Relaxed structures: Sr2CrNbO6

A uniaxial stress strained Sr2CrNbO6 along [010]. Positive strain is tensile. Indices refer to the conventional cell of the ordered crystal (C2/m). On the cubic axes of the simpler crystal in which Cr and Nb aren't told apart, [010] is of the type <110>. The atoms and the rest of the lattice relaxed, so that the only stress is the imposed one.

Sr2CrNbO6 (C2/m), spin-polarized, not the ground state, relaxed in HSE06:
{"group": "C2/m", "cell": {"a": 9.628, "b": 5.558, "c": 5.574, "beta": 125.37}, "sites": [["Cr", "2a", 0, 0, 0], ["Nb", "2d", 0, 0.5, 0.5], ["O", "4i", 0.2495, 0.5, 0.7138], ["O", "8j", 0.0182, 0.2504, 0.7676], ["Sr", "4i", 0.2497, 0.5, 0.2486]]}

Sr2CrNbO6 (C2/m), spin-polarized, not the ground state, relaxed in CAM-B3LYP:
{"group": "C2/m", "cell": {"a": 9.649, "b": 5.57, "c": 5.588, "beta": 125.38}, "sites": [["Cr", "2a", 0, 0, 0], ["Nb", "2d", 0, 0.5, 0.5], ["O", "4i", 0.2491, 0.5, 0.7121], ["O", "8j", 0.0189, 0.2507, 0.768], ["Sr", "4i", 0.2497, 0.5, 0.2485]]}

Sr2CrNbO6 (C2/m), +1% uniaxial strain along [010], spin-polarized, not the ground state, relaxed in HSE06:
{"group": "C2/m", "cell": {"a": 9.608, "b": 5.614, "c": 5.558, "beta": 125.33}, "sites": [["Cr", "2a", 0, 0, 0], ["Nb", "2d", 0, 0.5, 0.5], ["O", "4i", 0.2495, 0.5, 0.7151], ["O", "8j", 0.0176, 0.2509, 0.7672], ["Sr", "4i", 0.2497, 0, 0.7511]]}

Sr2CrNbO6 (C2/m), +1% uniaxial strain along [010], spin-polarized, not the ground state, relaxed in PBEsol:
{"group": "C2/m", "cell": {"a": 9.563, "b": 5.586, "c": 5.535, "beta": 125.34}, "sites": [["Cr", "2a", 0, 0, 0], ["Nb", "2d", 0, 0.5, 0.5], ["O", "4i", 0.2485, 0, 0.2865], ["O", "8j", 0.0196, 0.2489, 0.7712], ["Sr", "4i", 0.2497, 0, 0.7516]]}

Sr2CrNbO6 (C2/m), +1% uniaxial strain along [010], spin-polarized, not the ground state, relaxed in r2SCAN:
{"group": "C2/m", "cell": {"a": 9.627, "b": 5.624, "c": 5.57, "beta": 125.34}, "sites": [["Cr", "2a", 0, 0, 0], ["Nb", "2d", 0, 0.5, 0.5], ["O", "4i", 0.2497, 0, 0.2849], ["O", "8j", 0.0181, 0.2501, 0.7685], ["Sr", "4i", 0.2497, 0, 0.7512]]}

Sr2CrNbO6 (C2/m), +1% uniaxial strain along [010], spin-polarized, not the ground state, relaxed in CAM-B3LYP:
{"group": "C2/m", "cell": {"a": 9.628, "b": 5.626, "c": 5.572, "beta": 125.35}, "sites": [["Cr", "2a", 0, 0, 0], ["Nb", "2d", 0, 0.5, 0.5], ["O", "4i", 0.2492, 0.5, 0.7133], ["O", "8j", 0.0184, 0.2512, 0.7676], ["Sr", "4i", 0.2497, 0, 0.7512]]}

Sr2CrNbO6 (C2/m), +2% uniaxial strain along [010], spin-polarized, not the ground state, relaxed in HSE06:
{"group": "C2/m", "cell": {"a": 9.587, "b": 5.669, "c": 5.542, "beta": 125.3}, "sites": [["Cr", "2a", 0, 0, 0], ["Nb", "2d", 0, 0.5, 0.5], ["O", "4i", 0.2496, 0.5, 0.7164], ["O", "8j", 0.0171, 0.2514, 0.7667], ["Sr", "4i", 0.2491, 0, 0.7509]]}

Sr2CrNbO6 (C2/m), +2% uniaxial strain along [010], spin-polarized, not the ground state, relaxed in PBEsol:
{"group": "C2/m", "cell": {"a": 9.543, "b": 5.641, "c": 5.516, "beta": 125.29}, "sites": [["Cr", "2a", 0, 0, 0], ["Nb", "2d", 0, 0.5, 0.5], ["O", "4i", 0.2484, 0, 0.2851], ["O", "8j", 0.019, 0.2493, 0.7707], ["Sr", "4i", 0.249, 0, 0.7514]]}

Sr2CrNbO6 (C2/m), +2% uniaxial strain along [010], spin-polarized, not the ground state, relaxed in r2SCAN:
{"group": "C2/m", "cell": {"a": 9.607, "b": 5.68, "c": 5.554, "beta": 125.3}, "sites": [["Cr", "2a", 0, 0, 0], ["Nb", "2d", 0, 0.5, 0.5], ["O", "4i", 0.2496, 0, 0.2835], ["O", "8j", 0.0175, 0.2505, 0.768], ["Sr", "4i", 0.249, 0, 0.7509]]}

Sr2CrNbO6 (C2/m), +2% uniaxial strain along [010], spin-polarized, not the ground state, relaxed in CAM-B3LYP:
{"group": "C2/m", "cell": {"a": 9.607, "b": 5.682, "c": 5.556, "beta": 125.32}, "sites": [["Cr", "2a", 0, 0, 0], ["Nb", "2d", 0, 0.5, 0.5], ["O", "4i", 0.2493, 0.5, 0.7145], ["O", "8j", 0.0179, 0.2517, 0.7672], ["Sr", "4i", 0.2491, 0, 0.751]]}

Sr2CrNbO6 (C2/m), +3% uniaxial strain along [010], spin-polarized, not the ground state, relaxed in HSE06:
{"group": "C2/m", "cell": {"a": 9.568, "b": 5.725, "c": 5.527, "beta": 125.26}, "sites": [["Cr", "2a", 0, 0, 0], ["Nb", "2d", 0, 0.5, 0.5], ["O", "4i", 0.2496, 0.5, 0.7177], ["O", "8j", 0.0165, 0.252, 0.7663], ["Sr", "4i", 0.2486, 0, 0.7508]]}

Sr2CrNbO6 (C2/m), +3% uniaxial strain along [010], spin-polarized, not the ground state, relaxed in PBEsol:
{"group": "C2/m", "cell": {"a": 9.523, "b": 5.696, "c": 5.498, "beta": 125.23}, "sites": [["Cr", "2a", 0, 0, 0], ["Nb", "2d", 0, 0.5, 0.5], ["O", "4i", 0.2484, 0, 0.2834], ["O", "8j", 0.0183, 0.2498, 0.7701], ["Sr", "4i", 0.2483, 0, 0.7511]]}

Sr2CrNbO6 (C2/m), +3% uniaxial strain along [010], spin-polarized, not the ground state, relaxed in r2SCAN:
{"group": "C2/m", "cell": {"a": 9.587, "b": 5.735, "c": 5.538, "beta": 125.26}, "sites": [["Cr", "2a", 0, 0, 0], ["Nb", "2d", 0, 0.5, 0.5], ["O", "4i", 0.2495, 0, 0.2822], ["O", "8j", 0.0169, 0.251, 0.7675], ["Sr", "4i", 0.2485, 0, 0.7507]]}

Sr2CrNbO6 (C2/m), +3% uniaxial strain along [010], spin-polarized, not the ground state, relaxed in CAM-B3LYP:
{"group": "C2/m", "cell": {"a": 9.588, "b": 5.738, "c": 5.542, "beta": 125.29}, "sites": [["Cr", "2a", 0, 0, 0], ["Nb", "2d", 0, 0.5, 0.5], ["O", "4i", 0.2494, 0.5, 0.7157], ["O", "8j", 0.0174, 0.2523, 0.7668], ["Sr", "4i", 0.2486, 0, 0.7509]]}

Sr2CrNbO6 (C2/m), +3% uniaxial strain along [010], other dimensions held, spin-polarized, not the ground state, relaxed in HSE06:
{"group": "C2/m", "cell": {"a": 9.628, "b": 5.725, "c": 5.574, "beta": 125.37}, "sites": [["Cr", "2a", 0, 0, 0], ["Nb", "2d", 0, 0.5, 0.5], ["O", "4i", 0.2493, 0.5, 0.7181], ["O", "8j", 0.016, 0.2521, 0.7653], ["Sr", "4i", 0.249, 0, 0.7507]]}

Sr2CrNbO6 (C2/m), +3% uniaxial strain along [010], other dimensions held, spin-polarized, not the ground state, relaxed in PBEsol:
{"group": "C2/m", "cell": {"a": 9.584, "b": 5.696, "c": 5.555, "beta": 125.39}, "sites": [["Cr", "2a", 0, 0, 0], ["Nb", "2d", 0, 0.5, 0.5], ["O", "4i", 0.2487, 0, 0.2837], ["O", "8j", 0.0181, 0.25, 0.7694], ["Sr", "4i", 0.2489, 0, 0.7511]]}

Sr2CrNbO6 (C2/m), +3% uniaxial strain along [010], other dimensions held, spin-polarized, not the ground state, relaxed in r2SCAN:
{"group": "C2/m", "cell": {"a": 9.647, "b": 5.735, "c": 5.588, "beta": 125.38}, "sites": [["Cr", "2a", 0, 0, 0], ["Nb", "2d", 0, 0.5, 0.5], ["O", "4i", 0.2498, 0, 0.2822], ["O", "8j", 0.0167, 0.2512, 0.7667], ["Sr", "4i", 0.2489, 0, 0.7507]]}

Sr2CrNbO6 (C2/m), +3% uniaxial strain along [010], other dimensions held, spin-polarized, not the ground state, relaxed in CAM-B3LYP:
{"group": "C2/m", "cell": {"a": 9.649, "b": 5.738, "c": 5.588, "beta": 125.38}, "sites": [["Cr", "2a", 0, 0, 0], ["Nb", "2d", 0, 0.5, 0.5], ["O", "4i", 0.249, 0.5, 0.7162], ["O", "8j", 0.0169, 0.2524, 0.7658], ["Sr", "4i", 0.249, 0, 0.7508]]}
